Tetragonal Ba2PbZr3O9 from first principles

This crystal was built from Ba2SrTi3O9 (P4/mmm; itself made from BaTiO3 by substitution) by replacing Sr by Pb, then replacing Ti by Zr.

We optimised the atoms and lattice with plane-wave PBEsol, keeping the symmetry. For comparison we relaxed it with the machine-learned potential SevenNet-0.

Computing times, on virtual CPUs of a shared Intel Xeon (Granite Rapids) server
Method | k-points | One run
PBEsol | 8×8×3 | 32 s on 1 CPU
SevenNet-0 | n/a | under 1 s on 1 CPU
One run is the wall time to compute the 15-atom cell from scratch, at fixed geometry with those k-points, plus any analysis of its bands, orbitals and charges, which differs between methods.

A machine-learned potential finds that this structure, once disturbed, distorts and gains at least 12 meV per atom. Spin-orbit coupling is left out of the properties listed below, though the crystal holds Pb.

Property | Method and value
Band gap (eV) | PBEsol gives 3.29
Formation energy (eV/atom) | PBEsol gives −3.081, SevenNet-0 gives −2.981
Volume per atom (Å³) | PBEsol gives 14.48, SevenNet-0 gives 15.24
Bulk modulus (GPa) | SevenNet-0 gives 154

In PBEsol the gap is indirect; the valence edge is mainly O p; the conduction edge is mainly Zr d.

At 0 K, SevenNet-0 finds it unstable, with imaginary vibration at the zone centre (down to 103i cm⁻¹).

The crystal is tetragonal (P4/mmm). Its primitive cell in POSCAR format:
Ba2PbZr3O9
1.0
4.1683 0 0
0 4.1683 0
0 0 12.4989
O Zr Pb Ba
9 3 1 2
Direct
0.5 0 0.6659
0 0.5 0.6659
0 0 0.8325
0.5 0 0
0 0.5 0
0 0 0.1675
0.5 0 0.3341
0 0.5 0.3341
0 0 0.5
0 0 0.6648
0 0 0
0 0 0.3352
0.5 0.5 0.5
0.5 0.5 0.8324
0.5 0.5 0.1676

Zr has 6 O at 2.06 to 2.10 Å.